Relaxed structures: BaCu4P2

In BaCu4P2, one P atom in 10 was replaced by As or Se. All runs used one cell of 35 atoms, in which the atoms and the lattice relaxed.

BaCu4P2 (C2/m), relaxed in PBEsol:
{"group": "C2/m", "cell": {"a": 3.93, "b": 14.906, "c": 3.983, "beta": 90.18}, "sites": [["Ba", "2a", 0, 0, 0], ["Cu", "4g", 0, 0.3067, 0], ["Cu", "4h", 0, 0.1989, 0.5], ["P", "4h", 0, 0.3785, 0.5]]}

As substituting for P in BaCu4P2 (C2/m), 1 in 10, relaxed in r2SCAN:
35
Lattice="1.9779 -7.6165 4.0306 1.9779 7.6165 4.0306 -7.9424 0 4.0459" pbc="T T T"
Cu 0 3.045 2.043
Cu -0.013 -4.669 4.046
Cu -1.99 -2.95 4.037
Ba -3.958 0.008 4.012
Cu 1.971 2.943 4.023
Cu -1.99 2.951 4.037
Cu -0.007 4.671 4.041
Cu 1.981 -2.99 4.068
Ba -0.022 0.008 4.062
P 1.97 1.923 6.05
Cu -3.98 3.045 6.03
Cu 1.942 4.526 6.05
Cu -2.003 4.565 6.05
P -3.983 5.722 6.045
P -3.972 -5.694 6.054
P 0.001 -5.727 6.053
Cu -5.961 -4.554 6.06
Cu -1.969 -4.57 6.052
Cu -3.944 -3.091 6.054
Cu 0.001 -3.052 6.054
P -1.984 -1.899 6.051
P 1.98 -1.895 6.059
As -5.961 -1.789 6.06
P -5.961 1.891 6.06
P -2.004 1.889 6.051
Cu -0.033 3.047 6.052
Cu -5.961 4.557 6.06
P -0.019 5.718 6.053
Ba 3.935 0.019 8.039
Cu -3.984 4.627 8.036
Cu -3.974 -4.673 8.081
Cu -1.995 -2.946 8.063
Ba -3.959 0.019 8.096
Ba -0.012 -0.006 8.067
Cu -1.99 2.948 8.058

As substituting for P in BaCu4P2 (C2/m), 1 in 10, relaxed in PBEsol:
35
Lattice="1.9647 -7.457 3.9915 1.9647 7.457 3.9915 -7.8901 0 4.007" pbc="T T T"
Cu 0.003 2.954 2.02
Cu -0.012 -4.572 4.004
Cu -1.977 -2.884 3.998
Cu 1.97 -2.921 4.023
Ba -3.927 0.009 3.968
Ba -0.027 0.009 4.028
Cu -1.977 2.886 3.998
Cu 1.959 2.876 3.981
Cu -0.005 4.574 3.998
P -3.946 -5.618 5.997
P 0.001 -5.648 5.993
Cu -1.959 -4.496 5.994
Cu -3.923 -3 6
Cu 0 -2.966 5.996
P -1.974 -1.818 5.995
P 1.965 -1.814 5.996
As -5.922 -1.696 6.001
P -5.922 1.796 6.001
P -1.99 1.809 5.994
P 1.956 1.839 5.99
Cu -3.957 2.954 5.976
Cu -0.031 2.961 5.993
Cu -1.99 4.491 5.991
Cu 1.934 4.457 5.987
P -3.955 5.643 5.991
P -0.016 5.639 5.992
Cu -3.949 -4.581 8.006
Cu -1.985 -2.883 7.989
Ba -3.928 0.019 8.023
Ba -0.013 -0.005 7.989
Ba 3.903 0.019 7.955
Cu -1.978 2.885 7.983
Cu -3.96 4.536 7.964
Cu -3.958 -2.97 9.993
Cu -3.958 2.973 9.993

Se substituting for P in BaCu4P2 (C2/m), 1 in 10, relaxed in r2SCAN:
35
Lattice="1.9732 -7.6381 4.0302 1.9732 7.6381 4.0302 -7.9314 0 4.0494" pbc="T T T"
Cu -0.009 3.058 2.052
Cu 1.97 -3.058 4.04
Cu -1.989 -2.952 4.038
Ba -3.93 0.02 4.004
Cu 1.967 2.939 4.018
Cu -1.989 2.989 4.038
Cu 0.014 4.719 4.015
Cu -0.02 -4.702 4.075
Ba -0.047 0.02 4.072
P -3.939 -5.677 6.045
Cu -3.961 -3.147 6.038
Cu 0.006 -3.03 6.037
P 1.987 -1.89 6.013
P -2.019 1.871 6.037
Cu -3.968 3.058 6.024
Cu -0.072 3.073 6.025
P -0.007 5.727 6.039
P 0.015 -5.767 6.069
Cu -1.932 -4.565 6.081
P -1.997 -1.911 6.067
Se -5.954 -1.675 6.063
P -5.954 1.899 6.063
P 1.935 1.961 6.061
Cu 1.957 4.491 6.068
Cu -5.954 4.558 6.063
Cu -2.01 4.608 6.07
P -3.991 5.748 6.093
Ba 3.92 0.03 8.036
Cu -1.984 2.936 8.031
Cu -3.971 -4.699 8.088
Cu -2.018 -2.919 8.091
Ba -3.951 0.03 8.1
Ba -0.015 -0.011 8.068
Cu -3.974 4.58 8.066
Cu -3.981 2.961 10.093

Se substituting for P in BaCu4P2 (C2/m), 1 in 10, relaxed in PBEsol:
35
Lattice="1.9573 -7.4952 3.9864 1.9573 7.4952 3.9864 -7.8693 0 4.0062" pbc="T T T"
Cu -0.008 2.976 2.023
Cu -0.026 -4.614 4.025
Cu 1.956 -2.98 3.991
Cu -1.973 -2.893 3.994
Ba -3.901 0.017 3.959
Ba -0.046 0.017 4.03
Cu -1.973 2.927 3.994
Cu 1.949 2.881 3.974
Cu 0.013 4.625 3.972
P 0.009 -5.696 6.001
P -3.914 -5.625 5.982
Cu -1.929 -4.503 6.01
Cu -3.937 -3.055 5.979
Cu -0.001 -2.956 5.972
P -1.987 -1.834 6.001
P 1.966 -1.816 5.951
Se -5.908 -1.604 5.997
P -5.908 1.816 5.997
P -1.998 1.799 5.974
P 1.925 1.87 5.993
Cu -3.939 2.976 5.966
Cu -0.06 2.992 5.965
Cu 1.948 4.441 5.996
Cu -5.908 4.497 5.997
Cu -1.989 4.539 6.003
P -3.955 5.679 6.025
P -0.002 5.661 5.974
Ba 3.885 0.027 7.943
Cu -3.938 -4.614 8.001
Cu -2.002 -2.87 8.003
Ba -3.917 0.027 8.019
Ba -0.016 -0.011 7.981
Cu -1.964 2.881 7.951
Cu -3.945 4.515 7.984
Cu -3.951 2.899 9.984
